Ag3ZnIn2 (P4/mmm)

Ag3ZnIn2 was derived from Mg3ZnIn2 (P4/mmm) by replacing Mg by Ag.

r2SCAN: meta-GGA DFT (our DFT code), gave the structure
HSE06: hybrid DFT (our DFT code), relaxed for itself

Computing times, on virtual CPUs of a shared AMD EPYC server
Method | k-points | One run
r2SCAN (our DFT code) | 12×12×3 | 36 s on 1 CPU
r2SCAN+SOC (our DFT code) | 12×12×3 | 92 s on 1 CPU
rMS-RPBEl (VASP) | 12×12×3 | not given
HSE06 (our DFT code) | 10×10×3 | 76 s on 4 CPUs
One run is the wall time to compute the 6-atom cell from scratch, at fixed geometry with those k-points, plus any analysis of its bands, orbitals and charges, which differs between methods.

A machine-learned potential finds that this structure, once disturbed, distorts and gains at least 22 meV per atom. The plasma energy is the unscreened one, from the bands' slopes on the Fermi surface, which was sampled on a fine grid of its own, and not on the k-mesh. It is not the plasmon's energy, which is shifted by transitions between bands. Among metals that have been measured, Drude fits to optical data mostly come within 10% of such values for simple and noble metals. They are up to about 40% lower for transition metals and their compounds, and lower still for strongly correlated ones. The mean over directions is a root mean square. The product ρλ of resistivity and mean free path follows from the Fermi surface alone, which was sampled on a fine grid of its own, and not on the k-mesh. It assumes one mean free path λ for all electrons, and gives neither ρ nor λ by itself. The smaller it is, the less resistivity a thin film's or wire's surfaces add. As a guide to real films it is rough: among metals that have been measured, fits to resistivity against thickness match it for some, and are larger for most, at times tenfold. The mean over directions is a harmonic one. HSE06 tends to make a metal's bands too wide and its moments too large, so a GGA is often nearer to measurement.

data_Ag3ZnIn2
_symmetry_space_group_name_H-M 'P4/mmm'
_symmetry_Int_Tables_number 123
_cell_length_a 3.172
_cell_length_b 3.172
_cell_length_c 11.209
_cell_angle_alpha 90
_cell_angle_beta 90
_cell_angle_gamma 90
loop_
_atom_site_label
_atom_site_fract_x
_atom_site_fract_y
_atom_site_fract_z
Ag1 0 0 0
Ag2 0 0 0.3643
Zn1 0.5 0.5 0.5
In1 0.5 0.5 0.1816

Method | Formation energy (eV/atom) | Volume per atom (Å³) | Drude plasma energy (mean over directions), in eV | Resistivity times mean free path, ρλ (mean over directions), in 10⁻¹⁶ Ω m²
r2SCAN | 0.007 | 18.79 | 7.87 | 10.66
HSE06 | −0.017 | 19.23 | n/a | n/a

It has no band gap in r2SCAN. It has none in HSE06 either. The machine-learned potential PET-OMat-S has no result, as it relaxes the crystal to another structure.

At 0 K, HSE06 finds no imaginary vibration at the zone centre.